Relaxed structures: Cd3Zn4Se7

In Cd3Zn4Se7, one Cd atom in 6 was replaced by Cu, In or Hg. All runs used one cell of 28 atoms, in which the atoms and the lattice relaxed.

Cd3Zn4Se7 (R3), relaxed in r2SCAN:
{"group": "R3", "cell": {"a": 10.957, "c": 10.163}, "sites": [["Cd", "9b", 0.0531, 0.8109, 0.9524], ["Se", "3a", 0, 0, 0.0568], ["Se", "9b", 0.0451, 0.8182, 0.6927], ["Se", "9b", 0.1351, 0.4383, 0.0388], ["Zn", "3a", 0, 0, 0.2978], ["Zn", "9b", 0.1444, 0.4316, 0.2813]]}

Cd3Zn4Se7 (R3), relaxed in PBEsol:
{"group": "R3", "cell": {"a": 10.882, "c": 10.091}, "sites": [["Cd", "9b", 0.0528, 0.8108, 0.9524], ["Se", "3a", 0, 0, 0.0563], ["Se", "9b", 0.0451, 0.818, 0.6929], ["Se", "9b", 0.1353, 0.438, 0.0387], ["Zn", "3a", 0, 0, 0.2976], ["Zn", "9b", 0.1442, 0.4312, 0.2814]]}

Cu substituting for Cd in Cd3Zn4Se7 (R3), 1 in 6, spin-polarized, relaxed in r2SCAN:
28
Lattice="5.4429 -3.1428 6.7547 -5.3782 -3.1452 6.7014 -0.0343 -6.3018 -6.7345" pbc="T T T"
Se -0.014 -6.323 -6.181
Zn 0.031 -6.27 -3.737
Zn 2.302 -5.829 -0.575
Zn -0.813 -8.486 -0.49
Zn -1.549 -4.563 -0.497
Se 1.472 -7.981 0.248
Se 0.731 -4.152 0.276
Se -2.228 -6.723 0.445
Zn -1.539 -10.774 2.842
Cd 1.545 -8.053 2.887
Cu -2.32 -6.791 2.866
Cd 0.723 -4.061 2.92
Se -3.78 -4.98 3.52
Se 0.764 -10.469 3.628
Se 3.23 -3.583 3.632
Se -3.02 -8.99 3.67
Se 3.997 -7.579 3.789
Se -0.875 -2.124 3.777
Se -0.185 -6.33 3.9
Cd -3.763 -4.958 6.156
Cd 0.807 -10.304 6.259
Zn 0.009 -6.301 6.335
Cd 3.104 -3.634 6.26
Se -0.872 -8.461 7.118
Se 2.327 -6.002 7.108
Se -1.367 -4.414 7.12
Zn -0.663 -8.536 9.57
Zn 2.362 -5.883 9.57

Cu substituting for Cd in Cd3Zn4Se7 (R3), 1 in 6, spin-polarized, relaxed in PBEsol:
28
Lattice="5.3889 -3.1068 6.6921 -5.3818 -3.1131 6.6834 -0.009 -6.2277 -6.6914" pbc="T T T"
Se 0.009 -6.238 -6.138
Zn 0.038 -6.197 -3.707
Zn 2.292 -5.762 -0.576
Zn -0.809 -8.389 -0.497
Zn -1.539 -4.513 -0.494
Se 1.464 -7.898 0.246
Se 0.729 -4.1 0.278
Se -2.197 -6.649 0.469
Zn -1.554 -10.628 2.836
Cd 1.528 -7.966 2.863
Cu -2.325 -6.718 2.858
Cd 0.71 -4.026 2.898
Se -3.79 -4.951 3.53
Se 0.743 -10.354 3.618
Se 3.19 -3.527 3.6
Se -3.035 -8.864 3.669
Se 3.956 -7.49 3.75
Se -0.888 -2.114 3.746
Se -0.202 -6.274 3.853
Cd -3.782 -4.891 6.138
Cd 0.799 -10.176 6.232
Cd 3.069 -3.595 6.208
Zn -0.023 -6.231 6.277
Se -0.894 -8.368 7.082
Se 2.282 -5.938 7.056
Se -1.395 -4.366 7.082
Zn -0.707 -8.429 9.524
Zn 2.299 -5.838 9.504

In substituting for Cd in Cd3Zn4Se7 (R3), 1 in 6, relaxed in r2SCAN:
28
Lattice="5.496 -3.1867 6.8094 -5.502 -3.1889 6.8133 0.0012 -6.3564 -6.8024" pbc="T T T"
Se -0.003 -6.349 -6.213
Zn -0.023 -6.377 -3.758
Zn -1.539 -4.531 -0.552
Zn -0.774 -8.618 -0.532
Zn 2.326 -5.937 -0.499
Se -2.246 -6.779 0.21
Se 1.491 -8.106 0.289
Se 0.755 -4.195 0.262
Cd 1.631 -8.177 2.934
In -2.382 -6.888 2.927
Cd 0.763 -4.026 2.909
Se 0.742 -10.552 3.677
Se -4.033 -4.88 3.692
Se 3.259 -3.625 3.677
Se -3.177 -9.341 3.841
Se 4.088 -7.65 3.792
Se -0.933 -2.194 3.802
Se 0.038 -6.339 4.003
Cd 0.726 -10.428 6.322
Cd -3.888 -4.987 6.349
Cd 3.124 -3.691 6.325
Zn 0.006 -6.359 6.468
Se -0.925 -8.542 7.203
Se 2.353 -6.076 7.217
Se -1.428 -4.476 7.209
Zn -0.806 -8.621 9.672
Zn 2.326 -5.906 9.686
Zn -1.539 -4.602 9.68

In substituting for Cd in Cd3Zn4Se7 (R3), 1 in 6, relaxed in PBEsol:
28
Lattice="5.461 -3.1627 6.7599 -5.4653 -3.1635 6.763 0.0015 -6.3151 -6.7563" pbc="T T T"
Se -0.004 -6.311 -6.178
Zn -0.024 -6.329 -3.738
Zn -0.766 -8.565 -0.528
Zn 2.316 -5.89 -0.5
Zn -1.533 -4.498 -0.543
Se -2.232 -6.737 0.219
Se 1.487 -8.05 0.279
Se 0.75 -4.166 0.263
Cd 1.619 -8.126 2.903
In -2.362 -6.826 2.909
Cd 0.759 -3.995 2.888
Se 0.743 -10.48 3.651
Se -4.01 -4.848 3.666
Se 3.235 -3.596 3.651
Se -3.151 -9.256 3.8
Se 4.052 -7.601 3.765
Se -0.921 -2.176 3.775
Se 0.041 -6.297 3.964
Cd 0.725 -10.357 6.275
Cd -3.863 -4.953 6.304
Cd 3.105 -3.662 6.277
Zn 0.005 -6.316 6.418
Se -0.913 -8.485 7.146
Se 2.336 -6.026 7.16
Se -1.422 -4.447 7.153
Zn -0.807 -8.564 9.6
Zn 2.319 -5.863 9.614
Zn -1.527 -4.56 9.608

In substituting for Cd in Cd3Zn4Se7 (R3), 1 in 6, relaxed in HSE06:
28
Lattice="5.5234 -3.1944 6.8431 -5.5285 -3.2004 6.8444 -0.0026 -6.3807 -6.8371" pbc="T T T"
Se -0.007 -6.374 -6.264
Zn -0.028 -6.396 -3.792
Zn -0.78 -8.652 -0.535
Zn 2.335 -5.952 -0.499
Zn -1.55 -4.549 -0.549
Se -2.27 -6.81 0.222
Se 1.5 -8.139 0.291
Se 0.756 -4.202 0.274
Cd 1.632 -8.209 2.941
In -2.384 -6.902 2.934
Cd 0.772 -4.044 2.925
Se 0.747 -10.587 3.697
Se -4.045 -4.915 3.715
Se 3.267 -3.632 3.704
Se -3.193 -9.34 3.849
Se 4.088 -7.681 3.811
Se -0.924 -2.206 3.817
Se 0.03 -6.366 4.007
Cd 0.729 -10.467 6.346
Cd -3.909 -5.007 6.381
Cd 3.142 -3.697 6.356
Zn 0.005 -6.383 6.493
Se -0.922 -8.58 7.236
Se 2.363 -6.082 7.248
Se -1.446 -4.497 7.242
Zn -0.813 -8.651 9.722
Zn 2.343 -5.93 9.734
Zn -1.547 -4.609 9.729

Hg substituting for Cd in Cd3Zn4Se7 (R3), 1 in 6, relaxed in r2SCAN:
28
Lattice="5.481 -3.1652 6.7792 -5.4804 -3.1649 6.7788 0 -6.3295 -6.7787" pbc="T T T"
Se 0.001 -6.33 -6.2
Zn -0.003 -6.329 -3.752
Zn -0.778 -8.565 -0.528
Zn 2.324 -5.89 -0.522
Zn -1.54 -4.532 -0.53
Se -2.242 -6.758 0.243
Se 1.492 -8.057 0.267
Se 0.75 -4.174 0.264
Cd 1.62 -8.126 2.906
Hg -2.373 -6.844 2.903
Cd 0.744 -4.028 2.903
Se 0.749 -10.503 3.654
Se -4 -4.875 3.659
Se 3.24 -3.593 3.654
Se -3.146 -9.229 3.794
Se 4.067 -7.611 3.783
Se -0.921 -2.168 3.784
Se 0.016 -6.326 3.973
Cd 0.74 -10.362 6.295
Cd -3.861 -4.961 6.296
Cd 3.119 -3.669 6.294
Zn 0.001 -6.329 6.42
Se -0.921 -8.497 7.174
Se 2.341 -6.043 7.174
Se -1.416 -4.447 7.173
Zn -0.784 -8.562 9.638
Zn 2.327 -5.887 9.638
Zn -1.537 -4.54 9.636

Hg substituting for Cd in Cd3Zn4Se7 (R3), 1 in 6, relaxed in PBEsol:
28
Lattice="5.4443 -3.1434 6.7313 -5.4439 -3.1432 6.731 0 -6.2868 -6.7312" pbc="T T T"
Se 0 -6.286 -6.162
Zn -0.002 -6.286 -3.727
Zn -0.775 -8.51 -0.525
Zn 2.311 -5.85 -0.519
Zn -1.532 -4.5 -0.526
Se -2.229 -6.713 0.245
Se 1.482 -8.005 0.267
Se 0.746 -4.145 0.266
Cd 1.608 -8.072 2.886
Hg -2.354 -6.791 2.884
Cd 0.743 -4.001 2.884
Se 0.745 -10.43 3.629
Se -3.973 -4.845 3.636
Se 3.217 -3.568 3.632
Se -3.125 -9.159 3.764
Se 4.036 -7.562 3.755
Se -0.911 -2.156 3.756
Se 0.016 -6.283 3.938
Cd 0.738 -10.292 6.25
Cd -3.839 -4.928 6.253
Cd 3.097 -3.641 6.251
Zn 0.001 -6.286 6.373
Se -0.911 -8.442 7.121
Se 2.325 -5.997 7.122
Se -1.412 -4.42 7.121
Zn -0.78 -8.507 9.57
Zn 2.314 -5.845 9.57
Zn -1.53 -4.506 9.569

Hg substituting for Cd in Cd3Zn4Se7 (R3), 1 in 6, relaxed in HSE06:
28
Lattice="5.5054 -3.1782 6.8047 -5.5054 -3.1782 6.8048 0.0001 -6.3572 -6.8051" pbc="T T T"
Se 0 -6.358 -6.242
Zn -0.002 -6.355 -3.778
Zn -0.783 -8.602 -0.527
Zn 2.336 -5.914 -0.523
Zn -1.549 -4.552 -0.528
Se 1.503 -8.096 0.273
Se -2.258 -6.789 0.26
Se 0.755 -4.186 0.273
Cd 1.621 -8.164 2.917
Hg -2.38 -6.863 2.917
Cd 0.753 -4.048 2.917
Se 0.755 -10.543 3.675
Se -4.011 -4.907 3.679
Se 3.248 -3.609 3.675
Se -3.159 -9.247 3.801
Se 4.072 -7.651 3.795
Se -0.914 -2.183 3.796
Se 0.012 -6.354 3.968
Cd 0.75 -10.409 6.32
Cd -3.884 -4.984 6.322
Cd 3.133 -3.678 6.319
Zn 0 -6.357 6.433
Se -0.914 -8.541 7.198
Se 2.35 -6.056 7.198
Se -1.435 -4.473 7.197
Zn -0.788 -8.601 9.678
Zn 2.338 -5.913 9.677
Zn -1.546 -4.556 9.677
